Relaxed structures: In3Al4P2As5

In In3Al4P2As5, a fraction x of the Al atoms was replaced by Ga. Every composition used one cell of 14 atoms with 4 of these sites, and the atoms and the lattice relaxed.

In3Al4P2As5 (Cm), relaxed in PBEsol (our DFT code):
{"group": "Cm", "cell": {"a": 17.819, "b": 4.096, "c": 10.011, "beta": 112.01}, "sites": [["Al", "2a", 0.0023, 0, 0.9947], ["Al", "2a", 0.1401, 0, 0.421], ["Al", "2a", 0.2151, 0.5, 0.1494], ["Al", "2a", 0.2876, 0, 0.8615], ["As", "2a", 0.0735, 0.5, 0.4578], ["As", "2a", 0.143, 0, 0.176], ["As", "2a", 0.2246, 0.5, 0.9103], ["As", "2a", 0.276, 0, 0.6101], ["As", "2a", 0.4312, 0, 0.0202], ["In", "2a", 0.0753, 0.5, 0.721], ["In", "2a", 0.3569, 0.5, 0.5758], ["In", "2a", 0.4227, 0, 0.2765], ["P", "2a", 0.0016, 0, 0.7583], ["P", "2a", 0.35, 0.5, 0.3175]]}

In3Al4P2As5 (Cm), relaxed in N12 (VASP):
{"group": "Cm", "cell": {"a": 17.711, "b": 4.067, "c": 9.948, "beta": 112.03}, "sites": [["Al", "2a", 0.0023, 0, 0.994], ["Al", "2a", 0.1402, 0, 0.4208], ["Al", "2a", 0.2155, 0.5, 0.1498], ["Al", "2a", 0.2877, 0, 0.8618], ["As", "2a", 0.0738, 0.5, 0.4576], ["As", "2a", 0.143, 0, 0.1758], ["As", "2a", 0.225, 0.5, 0.911], ["As", "2a", 0.2756, 0, 0.6104], ["As", "2a", 0.4313, 0, 0.0195], ["In", "2a", 0.0753, 0.5, 0.7214], ["In", "2a", 0.3567, 0.5, 0.5757], ["In", "2a", 0.4226, 0, 0.2762], ["P", "2a", 0.0014, 0, 0.7587], ["P", "2a", 0.3496, 0.5, 0.3172]]}

In3Al4P2As5 (Cm), relaxed in r2SCAN+D3(BJ)-ATM (our DFT code):
{"group": "Cm", "cell": {"a": 17.806, "b": 4.087, "c": 10.001, "beta": 112.02}, "sites": [["Al", "2a", 0.0024, 0, 0.995], ["Al", "2a", 0.1404, 0, 0.4212], ["Al", "2a", 0.2149, 0.5, 0.1488], ["Al", "2a", 0.2877, 0, 0.8618], ["As", "2a", 0.0738, 0.5, 0.4573], ["As", "2a", 0.1429, 0, 0.1761], ["As", "2a", 0.2248, 0.5, 0.9105], ["As", "2a", 0.2757, 0, 0.6106], ["As", "2a", 0.4312, 0, 0.0198], ["In", "2a", 0.0755, 0.5, 0.7206], ["In", "2a", 0.3568, 0.5, 0.5759], ["In", "2a", 0.4229, 0, 0.2764], ["P", "2a", 0.0017, 0, 0.7589], ["P", "2a", 0.3495, 0.5, 0.3171]]}

In3Al4P2As5 (Cm), relaxed in LDA (CP2K):
{"group": "Cm", "cell": {"a": 17.694, "b": 4.066, "c": 9.94, "beta": 112.01}, "sites": [["Al", "2a", 0.0023, 0, 0.9951], ["Al", "2a", 0.1402, 0, 0.4211], ["Al", "2a", 0.215, 0.5, 0.149], ["Al", "2a", 0.2875, 0, 0.8615], ["As", "2a", 0.0738, 0.5, 0.4577], ["As", "2a", 0.143, 0, 0.1761], ["As", "2a", 0.2247, 0.5, 0.9103], ["As", "2a", 0.2759, 0, 0.6102], ["As", "2a", 0.4311, 0, 0.0198], ["In", "2a", 0.0753, 0.5, 0.7208], ["In", "2a", 0.3569, 0.5, 0.5757], ["In", "2a", 0.4229, 0, 0.2766], ["P", "2a", 0.0016, 0, 0.7589], ["P", "2a", 0.3497, 0.5, 0.3172]]}

In3Al3GaP2As5 (Cm), relaxed in PBEsol (our DFT code):
{"group": "Cm", "cell": {"a": 17.812, "b": 4.094, "c": 10.015, "beta": 112.04}, "sites": [["Al", "2a", 0.1398, 0, 0.4207], ["Al", "2a", 0.215, 0.5, 0.1491], ["Al", "2a", 0.2876, 0, 0.8608], ["As", "2a", 0.0733, 0.5, 0.4578], ["As", "2a", 0.143, 0, 0.176], ["As", "2a", 0.2249, 0.5, 0.9105], ["As", "2a", 0.2759, 0, 0.6096], ["As", "2a", 0.4312, 0, 0.0204], ["Ga", "2a", 0.0025, 0, 0.9948], ["In", "2a", 0.0755, 0.5, 0.7213], ["In", "2a", 0.3571, 0.5, 0.5761], ["In", "2a", 0.4225, 0, 0.2762], ["P", "2a", 0.0018, 0, 0.7588], ["P", "2a", 0.3499, 0.5, 0.3178]]}

In3Al3GaP2As5 (Cm), relaxed in r2SCAN (our DFT code):
{"group": "Cm", "cell": {"a": 17.868, "b": 4.101, "c": 10.041, "beta": 112.05}, "sites": [["Al", "2a", 0.1401, 0, 0.4211], ["Al", "2a", 0.2149, 0.5, 0.1485], ["Al", "2a", 0.2876, 0, 0.8611], ["As", "2a", 0.0737, 0.5, 0.4575], ["As", "2a", 0.1432, 0, 0.1764], ["As", "2a", 0.2249, 0.5, 0.9104], ["As", "2a", 0.2757, 0, 0.6102], ["As", "2a", 0.431, 0, 0.0202], ["Ga", "2a", 0.0026, 0, 0.995], ["In", "2a", 0.0755, 0.5, 0.7209], ["In", "2a", 0.3568, 0.5, 0.576], ["In", "2a", 0.4228, 0, 0.2765], ["P", "2a", 0.0017, 0, 0.7589], ["P", "2a", 0.3494, 0.5, 0.3173]]}

In3Al3GaP2As5 (Cm), relaxed in r2SCAN+D3(BJ)-ATM (our DFT code):
{"group": "Cm", "cell": {"a": 17.801, "b": 4.085, "c": 10.004, "beta": 112.05}, "sites": [["Al", "2a", 0.1401, 0, 0.4209], ["Al", "2a", 0.2148, 0.5, 0.1485], ["Al", "2a", 0.2876, 0, 0.8611], ["As", "2a", 0.0736, 0.5, 0.4574], ["As", "2a", 0.1431, 0, 0.1763], ["As", "2a", 0.2251, 0.5, 0.9106], ["As", "2a", 0.2756, 0, 0.6101], ["As", "2a", 0.431, 0, 0.0201], ["Ga", "2a", 0.0026, 0, 0.9951], ["In", "2a", 0.0757, 0.5, 0.7209], ["In", "2a", 0.3569, 0.5, 0.5762], ["In", "2a", 0.4227, 0, 0.2763], ["P", "2a", 0.0018, 0, 0.759], ["P", "2a", 0.3494, 0.5, 0.3173]]}

In3Al3GaP2As5 (Cm), relaxed in LDA (CP2K):
{"group": "Cm", "cell": {"a": 17.688, "b": 4.065, "c": 9.946, "beta": 112.05}, "sites": [["Al", "2a", 0.1399, 0, 0.4208], ["Al", "2a", 0.2149, 0.5, 0.1487], ["Al", "2a", 0.2875, 0, 0.8607], ["As", "2a", 0.0736, 0.5, 0.4577], ["As", "2a", 0.1432, 0, 0.1763], ["As", "2a", 0.225, 0.5, 0.9106], ["As", "2a", 0.2758, 0, 0.6097], ["As", "2a", 0.4309, 0, 0.0203], ["Ga", "2a", 0.0025, 0, 0.9951], ["In", "2a", 0.0754, 0.5, 0.7211], ["In", "2a", 0.3571, 0.5, 0.576], ["In", "2a", 0.4227, 0, 0.2765], ["P", "2a", 0.0018, 0, 0.759], ["P", "2a", 0.3496, 0.5, 0.3174]]}

In3Al2Ga2P2As5 (Cm), relaxed in PBEsol (our DFT code):
{"group": "Cm", "cell": {"a": 17.838, "b": 4.092, "c": 10.008, "beta": 112.05}, "sites": [["Al", "2a", 0.002, 0, 0.9944], ["Al", "2a", 0.2154, 0.5, 0.15], ["As", "2a", 0.0734, 0.5, 0.4578], ["As", "2a", 0.143, 0, 0.1758], ["As", "2a", 0.2241, 0.5, 0.91], ["As", "2a", 0.2764, 0, 0.61], ["As", "2a", 0.4309, 0, 0.0202], ["Ga", "2a", 0.1404, 0, 0.4212], ["Ga", "2a", 0.2873, 0, 0.8611], ["In", "2a", 0.0753, 0.5, 0.7209], ["In", "2a", 0.357, 0.5, 0.576], ["In", "2a", 0.4228, 0, 0.2764], ["P", "2a", 0.0017, 0, 0.7583], ["P", "2a", 0.3501, 0.5, 0.3177]]}

In3Al2Ga2P2As5 (Cm), relaxed in N12 (VASP):
{"group": "Cm", "cell": {"a": 17.752, "b": 4.071, "c": 9.964, "beta": 112.05}, "sites": [["Al", "2a", 0.0023, 0, 0.9938], ["Al", "2a", 0.2157, 0.5, 0.15], ["As", "2a", 0.0731, 0.5, 0.4585], ["As", "2a", 0.1431, 0, 0.1749], ["As", "2a", 0.224, 0.5, 0.9106], ["As", "2a", 0.2766, 0, 0.6099], ["As", "2a", 0.4319, 0, 0.0208], ["Ga", "2a", 0.1403, 0, 0.421], ["Ga", "2a", 0.2878, 0, 0.8617], ["In", "2a", 0.0749, 0.5, 0.722], ["In", "2a", 0.357, 0.5, 0.575], ["In", "2a", 0.4225, 0, 0.2764], ["P", "2a", 0.0012, 0, 0.7588], ["P", "2a", 0.3496, 0.5, 0.3167]]}

In3Al2Ga2P2As5 (Cm), relaxed in r2SCAN+D3(BJ)-ATM (our DFT code):
{"group": "Cm", "cell": {"a": 17.826, "b": 4.084, "c": 10.0, "beta": 112.07}, "sites": [["Al", "2a", 0.002, 0, 0.9946], ["Al", "2a", 0.2152, 0.5, 0.1496], ["As", "2a", 0.0735, 0.5, 0.4574], ["As", "2a", 0.1429, 0, 0.1756], ["As", "2a", 0.2242, 0.5, 0.9104], ["As", "2a", 0.2762, 0, 0.6104], ["As", "2a", 0.4311, 0, 0.0201], ["Ga", "2a", 0.1406, 0, 0.4212], ["Ga", "2a", 0.2875, 0, 0.8615], ["In", "2a", 0.0755, 0.5, 0.7206], ["In", "2a", 0.3569, 0.5, 0.5761], ["In", "2a", 0.4228, 0, 0.2763], ["P", "2a", 0.0018, 0, 0.7589], ["P", "2a", 0.3497, 0.5, 0.3173]]}

In3Al2Ga2P2As5 (Cm), relaxed in LDA (CP2K):
{"group": "Cm", "cell": {"a": 17.718, "b": 4.063, "c": 9.94, "beta": 112.06}, "sites": [["Al", "2a", 0.0019, 0, 0.9947], ["Al", "2a", 0.2153, 0.5, 0.1498], ["As", "2a", 0.0735, 0.5, 0.4579], ["As", "2a", 0.143, 0, 0.1755], ["As", "2a", 0.2241, 0.5, 0.9102], ["As", "2a", 0.2765, 0, 0.61], ["As", "2a", 0.431, 0, 0.0202], ["Ga", "2a", 0.1405, 0, 0.4212], ["Ga", "2a", 0.2873, 0, 0.8611], ["In", "2a", 0.0753, 0.5, 0.7208], ["In", "2a", 0.3571, 0.5, 0.5758], ["In", "2a", 0.4229, 0, 0.2766], ["P", "2a", 0.0017, 0, 0.7588], ["P", "2a", 0.3499, 0.5, 0.3174]]}

In3AlGa3P2As5 (Cm), relaxed in PBEsol (our DFT code):
{"group": "Cm", "cell": {"a": 17.829, "b": 4.09, "c": 10.012, "beta": 112.08}, "sites": [["Al", "2a", 0.2153, 0.5, 0.1496], ["As", "2a", 0.0732, 0.5, 0.4578], ["As", "2a", 0.1429, 0, 0.1757], ["As", "2a", 0.2245, 0.5, 0.9102], ["As", "2a", 0.2763, 0, 0.6096], ["As", "2a", 0.4309, 0, 0.0205], ["Ga", "2a", 0.0022, 0, 0.9945], ["Ga", "2a", 0.1401, 0, 0.4208], ["Ga", "2a", 0.2875, 0, 0.8606], ["In", "2a", 0.0755, 0.5, 0.7213], ["In", "2a", 0.3572, 0.5, 0.5763], ["In", "2a", 0.4226, 0, 0.2764], ["P", "2a", 0.0019, 0, 0.7587], ["P", "2a", 0.35, 0.5, 0.318]]}

In3AlGa3P2As5 (Cm), relaxed in r2SCAN (our DFT code):
{"group": "Cm", "cell": {"a": 17.886, "b": 4.098, "c": 10.041, "beta": 112.09}, "sites": [["Al", "2a", 0.2152, 0.5, 0.1492], ["As", "2a", 0.0734, 0.5, 0.4576], ["As", "2a", 0.1431, 0, 0.1758], ["As", "2a", 0.2244, 0.5, 0.9102], ["As", "2a", 0.2762, 0, 0.61], ["As", "2a", 0.4309, 0, 0.0206], ["Ga", "2a", 0.0023, 0, 0.9945], ["Ga", "2a", 0.1404, 0, 0.421], ["Ga", "2a", 0.2876, 0, 0.8609], ["In", "2a", 0.0755, 0.5, 0.721], ["In", "2a", 0.3569, 0.5, 0.5762], ["In", "2a", 0.4227, 0, 0.2765], ["P", "2a", 0.0018, 0, 0.7589], ["P", "2a", 0.3496, 0.5, 0.3175]]}

In3AlGa3P2As5 (Cm), relaxed in r2SCAN+D3(BJ)-ATM (our DFT code):
{"group": "Cm", "cell": {"a": 17.819, "b": 4.082, "c": 10.004, "beta": 112.09}, "sites": [["Al", "2a", 0.2151, 0.5, 0.1492], ["As", "2a", 0.0734, 0.5, 0.4574], ["As", "2a", 0.143, 0, 0.1758], ["As", "2a", 0.2245, 0.5, 0.9105], ["As", "2a", 0.2761, 0, 0.61], ["As", "2a", 0.431, 0, 0.0204], ["Ga", "2a", 0.0023, 0, 0.9947], ["Ga", "2a", 0.1403, 0, 0.4208], ["Ga", "2a", 0.2876, 0, 0.8609], ["In", "2a", 0.0757, 0.5, 0.721], ["In", "2a", 0.357, 0.5, 0.5764], ["In", "2a", 0.4227, 0, 0.2763], ["P", "2a", 0.0019, 0, 0.759], ["P", "2a", 0.3495, 0.5, 0.3176]]}

In3AlGa3P2As5 (Cm), relaxed in LDA (CP2K):
{"group": "Cm", "cell": {"a": 17.711, "b": 4.062, "c": 9.946, "beta": 112.09}, "sites": [["Al", "2a", 0.2152, 0.5, 0.1494], ["As", "2a", 0.0734, 0.5, 0.4579], ["As", "2a", 0.1431, 0, 0.1757], ["As", "2a", 0.2244, 0.5, 0.9103], ["As", "2a", 0.2764, 0, 0.6096], ["As", "2a", 0.4308, 0, 0.0206], ["Ga", "2a", 0.0022, 0, 0.9947], ["Ga", "2a", 0.1403, 0, 0.4208], ["Ga", "2a", 0.2874, 0, 0.8606], ["In", "2a", 0.0754, 0.5, 0.7211], ["In", "2a", 0.3572, 0.5, 0.5761], ["In", "2a", 0.4227, 0, 0.2767], ["P", "2a", 0.0018, 0, 0.7589], ["P", "2a", 0.3497, 0.5, 0.3176]]}

In3Ga4P2As5 (Cm), relaxed in PBEsol (our DFT code):
{"group": "Cm", "cell": {"a": 17.822, "b": 4.088, "c": 10.007, "beta": 112.04}, "sites": [["As", "2a", 0.0732, 0.5, 0.4575], ["As", "2a", 0.143, 0, 0.176], ["As", "2a", 0.2243, 0.5, 0.9101], ["As", "2a", 0.2762, 0, 0.61], ["As", "2a", 0.4313, 0, 0.0209], ["Ga", "2a", 0.0025, 0, 0.9944], ["Ga", "2a", 0.1402, 0, 0.4209], ["Ga", "2a", 0.2153, 0.5, 0.1494], ["Ga", "2a", 0.2878, 0, 0.8616], ["In", "2a", 0.0754, 0.5, 0.721], ["In", "2a", 0.3569, 0.5, 0.576], ["In", "2a", 0.4224, 0, 0.2763], ["P", "2a", 0.0017, 0, 0.7584], ["P", "2a", 0.3498, 0.5, 0.3176]]}

In3Ga4P2As5 (Cm), relaxed in r2SCAN (our DFT code):
{"group": "Cm", "cell": {"a": 17.883, "b": 4.097, "c": 10.038, "beta": 112.07}, "sites": [["As", "2a", 0.0733, 0.5, 0.4574], ["As", "2a", 0.143, 0, 0.1761], ["As", "2a", 0.2243, 0.5, 0.9099], ["As", "2a", 0.2762, 0, 0.6104], ["As", "2a", 0.4312, 0, 0.0208], ["Ga", "2a", 0.0024, 0, 0.9944], ["Ga", "2a", 0.1405, 0, 0.4212], ["Ga", "2a", 0.2152, 0.5, 0.149], ["Ga", "2a", 0.2879, 0, 0.8618], ["In", "2a", 0.0754, 0.5, 0.7208], ["In", "2a", 0.3567, 0.5, 0.5759], ["In", "2a", 0.4226, 0, 0.2764], ["P", "2a", 0.0017, 0, 0.7586], ["P", "2a", 0.3496, 0.5, 0.3173]]}

In3Ga4P2As5 (Cm), relaxed in r2SCAN+D3(BJ)-ATM (our DFT code):
{"group": "Cm", "cell": {"a": 17.816, "b": 4.081, "c": 10.0, "beta": 112.06}, "sites": [["As", "2a", 0.0733, 0.5, 0.4572], ["As", "2a", 0.143, 0, 0.1761], ["As", "2a", 0.2244, 0.5, 0.9101], ["As", "2a", 0.276, 0, 0.6104], ["As", "2a", 0.4313, 0, 0.0207], ["Ga", "2a", 0.0025, 0, 0.9945], ["Ga", "2a", 0.1404, 0, 0.4211], ["Ga", "2a", 0.2151, 0.5, 0.149], ["Ga", "2a", 0.2879, 0, 0.8619], ["In", "2a", 0.0756, 0.5, 0.7207], ["In", "2a", 0.3568, 0.5, 0.5761], ["In", "2a", 0.4225, 0, 0.2762], ["P", "2a", 0.0018, 0, 0.7586], ["P", "2a", 0.3495, 0.5, 0.3174]]}

In3Ga4P2As5 (Cm), relaxed in LDA (CP2K):
{"group": "Cm", "cell": {"a": 17.707, "b": 4.061, "c": 9.943, "beta": 112.05}, "sites": [["As", "2a", 0.0733, 0.5, 0.4576], ["As", "2a", 0.143, 0, 0.176], ["As", "2a", 0.2241, 0.5, 0.9098], ["As", "2a", 0.2763, 0, 0.6101], ["As", "2a", 0.4312, 0, 0.021], ["Ga", "2a", 0.0024, 0, 0.9946], ["Ga", "2a", 0.1404, 0, 0.421], ["Ga", "2a", 0.2152, 0.5, 0.1492], ["Ga", "2a", 0.2877, 0, 0.8615], ["In", "2a", 0.0753, 0.5, 0.7208], ["In", "2a", 0.357, 0.5, 0.5758], ["In", "2a", 0.4226, 0, 0.2766], ["P", "2a", 0.0017, 0, 0.7586], ["P", "2a", 0.3497, 0.5, 0.3174]]}
